Relaxed structures: W2S3Se

One point defect at a time was put into W2S3Se: W vacancy (next to 6 S); Se-on-W antisite (next to 3 S and 3 Se). The perfect cell has 24 atoms. Its lattice was held, and the atoms relaxed.

A neutral W vacancy (next to 6 S) in W2S3Se (P3m1), 24-atom cell, relaxed in PBE+D3(BJ) (GPAW):
{"group": "P3m1", "cell": {"a": 6.365, "c": 12.284}, "sites": [["S", "1a", 0, 0, 0.6164], ["S", "1b", "1/3", "2/3", 0.1299], ["S", "1b", "1/3", "2/3", 0.3755], ["S", "3d", 0.3366, 0.1683, 0.3796], ["S", "3d", 0.3371, 0.1685, 0.1249], ["S", "3d", 0.5, 0, 0.6162], ["Se", "1a", 0, 0, 0.8837], ["Se", "3d", 0.0001, 0.5001, 0.8839], ["W", "1b", "1/3", "2/3", 0.7425], ["W", "3d", 0.3334, 0.1667, 0.7427], ["W", "3d", 0.5081, 0.0162, 0.2527]]}

A neutral Se-on-W antisite (next to 3 S and 3 Se) in W2S3Se (P3m1), 24-atom cell, relaxed in PBE+D3(BJ) (GPAW):
24
Lattice="6.3654 0 0 -3.1827 5.5126 0 0 0 12.2837" pbc="T T T"
S 1.556 0.911 1.561
S 4.738 0.91 1.557
S -0.037 3.667 1.561
S 3.146 3.668 1.557
W 1.557 2.749 3.125
W 4.735 2.747 3.124
W -0.035 5.506 3.125
W 3.147 5.505 3.123
S 1.555 0.911 4.689
S 4.741 0.909 4.692
S -0.037 3.667 4.687
S 3.147 3.67 4.692
S 1.504 2.872 7.502
S 0.045 5.399 7.502
S 6.353 0.006 7.621
S 4.713 2.734 7.596
W 4.775 0.846 9.14
Se 2.107 1.23 9.06
W -0.083 3.64 9.131
W 3.109 3.732 9.14
Se 6.348 0.003 10.872
Se 4.705 2.73 10.854
Se 1.513 2.828 10.924
Se 0.012 5.429 10.924
